Relaxed structures: Pb2SSe

One point defect at a time was put into Pb2SSe: Pb vacancy (next to 4 S and 2 Se); Se-on-Pb antisite (next to 6 Se); S interstitial. The perfect cell has 24 atoms. Its lattice was held, and the atoms relaxed.

Pb2SSe (Pmmm), relaxed in r2SCAN+rVV10:
{"group": "Pmmm", "cell": {"a": 4.265, "b": 6.065, "c": 12.806}, "sites": [["Pb", "1b", 0.5, 0, 0], ["Pb", "1g", 0, 0.5, 0.5], ["Pb", "2r", 0, 0.5, 0.1736], ["Pb", "2s", 0.5, 0, 0.3401], ["S", "1c", 0, 0, 0.5], ["S", "2t", 0.5, 0.5, 0.3372], ["Se", "1f", 0.5, 0.5, 0], ["Se", "2q", 0, 0, 0.1704]]}

A neutral Pb vacancy (next to 4 S and 2 Se) in Pb2SSe (Pmmm), 24-atom cell, relaxed in r2SCAN:
23
Lattice="-4.2898 6.0974 0 -4.2898 -6.0974 0 -4.2898 0 12.8837" pbc="T T T"
Se -4.29 -3.053 0.012
Se -4.29 3.053 0.012
Se -6.476 0 2.155
Se -2.103 0 2.155
Pb -6.435 -3.049 2.256
Pb -6.435 3.049 2.256
S -4.29 -3.066 4.37
Pb -4.29 0 4.432
S -4.29 3.066 4.37
Pb -8.58 0 4.517
S -6.327 0 6.372
S -2.253 0 6.372
Pb -6.435 -3.049 6.509
Pb -6.435 3.049 6.509
Pb -4.29 0 8.478
S -8.58 -3.157 8.556
S -8.58 3.157 8.556
Pb -6.435 -3.049 10.523
Pb -6.435 3.049 10.523
Se -10.766 0 10.768
Se -6.393 0 10.768
Pb -8.58 0 12.822
Pb -4.29 0 12.815

A neutral Pb vacancy (next to 4 S and 2 Se) in Pb2SSe (Pmmm), 24-atom cell, relaxed in PBEsol:
23
Lattice="-4.24 6.0267 0 -4.24 -6.0267 0 -4.24 0 12.7159" pbc="T T T"
Se -4.24 -3.014 0.003
Se -4.24 3.014 0.003
Se -6.395 0 2.13
Se -2.085 0 2.13
Pb -6.36 -3.013 2.234
Pb -6.36 3.013 2.234
S -4.24 -3.029 4.305
S -4.24 3.029 4.305
Pb -4.24 0 4.371
Pb -8.48 0 4.456
S -6.272 0 6.304
S -2.208 0 6.304
Pb -6.36 -3.013 6.432
Pb -6.36 3.013 6.432
S -8.48 -3.113 8.443
Pb -4.24 0 8.373
S -8.48 3.113 8.443
Pb -6.36 -3.013 10.402
Pb -6.36 3.013 10.402
Se -10.625 0 10.598
Se -6.336 0 10.598
Pb -4.24 0 12.636
Pb -8.48 0 12.664

A neutral Pb vacancy (next to 4 S and 2 Se) in Pb2SSe (Pmmm), 24-atom cell, relaxed in r2SCAN+rVV10:
23
Lattice="-4.2647 6.0646 0 -4.2647 -6.0646 0 -4.2647 0 12.8064" pbc="T T T"
Se -4.265 -3.036 0.005
Se -4.265 3.036 0.005
Se -6.435 0 2.141
Se -2.095 0 2.141
Pb -6.397 -3.032 2.248
Pb -6.397 3.032 2.248
S -4.265 -3.047 4.335
S -4.265 3.047 4.335
Pb -4.265 0 4.41
Pb -8.529 0 4.496
S -6.31 0 6.353
S -2.22 0 6.353
Pb -6.397 -3.032 6.48
Pb -6.397 3.032 6.48
Pb -4.265 0 8.433
S -8.529 -3.124 8.504
S -8.529 3.124 8.504
Pb -6.397 -3.032 10.47
Pb -6.397 3.032 10.47
Se -10.683 0 10.673
Se -6.376 0 10.673
Pb -8.529 0 12.748
Pb -4.265 0 12.724

A neutral Se-on-Pb antisite (next to 6 Se) in Pb2SSe (Pmmm), 24-atom cell, spin-polarized, relaxed in r2SCAN:
{"group": "C2/m", "cell": {"a": 8.58, "b": 12.195, "c": 13.579, "beta": 108.42}, "sites": [["Pb", "2d", 0, 0.5, 0.5], ["Pb", "4g", 0, 0.2554, 0], ["Pb", "4i", 0.1644, 0, 0.8346], ["Pb", "4i", 0.1764, 0.5, 0.845], ["Pb", "8j", 0.1652, 0.247, 0.3266], ["S", "2a", 0, 0, 0], ["S", "2b", 0, 0.5, 0], ["S", "8j", 0.1679, 0.2495, 0.8372], ["Se", "2c", 0, 0, 0.5], ["Se", "4h", 0, 0.2342, 0.5], ["Se", "4i", 0.1824, 0, 0.3193], ["Se", "4i", 0.2072, 0.5, 0.3526]]}

A neutral Se-on-Pb antisite (next to 6 Se) in Pb2SSe (Pmmm), 24-atom cell, spin-polarized, relaxed in PBEsol:
{"group": "C2/m", "cell": {"a": 8.48, "b": 12.053, "c": 13.404, "beta": 108.44}, "sites": [["Pb", "2d", 0, 0.5, 0.5], ["Pb", "4g", 0, 0.2542, 0], ["Pb", "4i", 0.166, 0, 0.8365], ["Pb", "4i", 0.173, 0.5, 0.8423], ["Pb", "8j", 0.1643, 0.2472, 0.3263], ["S", "2a", 0, 0, 0], ["S", "2b", 0, 0.5, 0], ["S", "8j", 0.1681, 0.25, 0.8373], ["Se", "2c", 0, 0, 0.5], ["Se", "4h", 0, 0.2324, 0.5], ["Se", "4i", 0.1788, 0, 0.3217], ["Se", "4i", 0.2057, 0.5, 0.3516]]}

A neutral Se-on-Pb antisite (next to 6 Se) in Pb2SSe (Pmmm), 24-atom cell, spin-polarized, relaxed in r2SCAN+rVV10:
{"group": "C2/m", "cell": {"a": 8.529, "b": 12.129, "c": 13.498, "beta": 108.42}, "sites": [["Pb", "2d", 0, 0.5, 0.5], ["Pb", "4g", 0, 0.2544, 0], ["Pb", "4i", 0.1649, 0, 0.8354], ["Pb", "4i", 0.173, 0.5, 0.8433], ["Pb", "8j", 0.1645, 0.247, 0.3266], ["S", "2a", 0, 0, 0], ["S", "2b", 0, 0.5, 0], ["S", "8j", 0.168, 0.2497, 0.8372], ["Se", "2c", 0, 0, 0.5], ["Se", "4h", 0, 0.2347, 0.5], ["Se", "4i", 0.1814, 0, 0.3198], ["Se", "4i", 0.2058, 0.5, 0.3517]]}

A neutral S interstitial in Pb2SSe (Pmmm), 24-atom cell, relaxed in r2SCAN:
25
Lattice="-4.2898 6.0974 0 -4.2898 -6.0974 0 -4.2898 0 12.8837" pbc="T T T"
Pb -4.292 -5.948 0.07
Se -4.292 -2.93 0.083
Pb -4.292 0.076 0.082
Se -4.292 3.172 0.251
Pb -6.419 -2.959 2.293
Se -6.421 0.076 2.27
Se -2.163 0.076 2.27
Pb -6.454 3.139 2.293
S -4.292 -3.063 4.226
Pb -8.582 0.037 4.407
Pb -4.292 0.185 4.411
S -4.292 3.071 4.355
Pb -6.282 -2.901 6.308
Pb -6.591 3.197 6.308
S -6.45 -0.099 6.488
S -6.423 5.999 6.488
S -8.582 -3.56 7.77
Pb -8.582 0.257 8.487
Pb -4.292 -0.148 8.623
S -8.582 3.099 8.59
S -8.582 -2.411 9.45
Se -10.742 0.163 10.791
Se -6.421 0.163 10.791
Pb -6.266 -2.985 10.906
Pb -6.608 3.112 10.906

A neutral S interstitial in Pb2SSe (Pmmm), 24-atom cell, relaxed in PBEsol:
25
Lattice="-4.24 6.0267 0 -4.24 -6.0267 0 -4.24 0 12.7159" pbc="T T T"
Pb -4.242 -5.888 0.067
Se -4.242 -2.902 0.074
Pb -4.242 0.07 0.082
Se -4.242 3.133 0.258
Se -6.356 0.077 2.229
Se -2.128 0.077 2.229
Pb -6.343 -2.929 2.267
Pb -6.381 3.098 2.267
S -4.242 -3.013 4.179
S -4.242 3.049 4.312
Pb -8.482 0.029 4.357
Pb -4.242 0.165 4.36
Pb -6.208 -2.867 6.23
Pb -6.516 3.16 6.23
S -6.357 -0.036 6.392
S -6.367 5.991 6.392
S -8.482 -3.53 7.674
Pb -8.482 0.255 8.363
Pb -4.242 -0.149 8.518
S -8.482 3.057 8.476
S -8.482 -2.368 9.352
Se -10.602 0.127 10.637
Se -6.363 0.127 10.637
Pb -6.18 -2.963 10.762
Pb -6.544 3.063 10.762

A neutral S interstitial in Pb2SSe (Pmmm), 24-atom cell, relaxed in r2SCAN+rVV10:
25
Lattice="-4.2647 6.0646 0 -4.2647 -6.0646 0 -4.2647 0 12.8064" pbc="T T T"
Pb -4.267 -5.915 0.072
Se -4.267 -2.91 0.077
Pb -4.267 0.077 0.082
Se -4.267 3.161 0.255
Pb -6.382 -2.941 2.279
Se -6.388 0.083 2.253
Se -2.145 0.083 2.253
Pb -6.416 3.123 2.279
S -4.267 -3.006 4.196
S -4.267 3.077 4.33
Pb -8.531 0.017 4.386
Pb -4.267 0.161 4.389
Pb -6.24 -2.901 6.27
Pb -6.558 3.164 6.27
S -6.405 -0.091 6.447
S -6.393 5.973 6.447
S -8.531 -3.551 7.723
Pb -8.531 0.248 8.435
S -8.531 3.076 8.536
Pb -4.267 -0.152 8.578
S -8.531 -2.402 9.401
Se -10.673 0.16 10.722
Se -6.39 0.16 10.722
Pb -6.221 -2.967 10.839
Pb -6.577 3.098 10.839
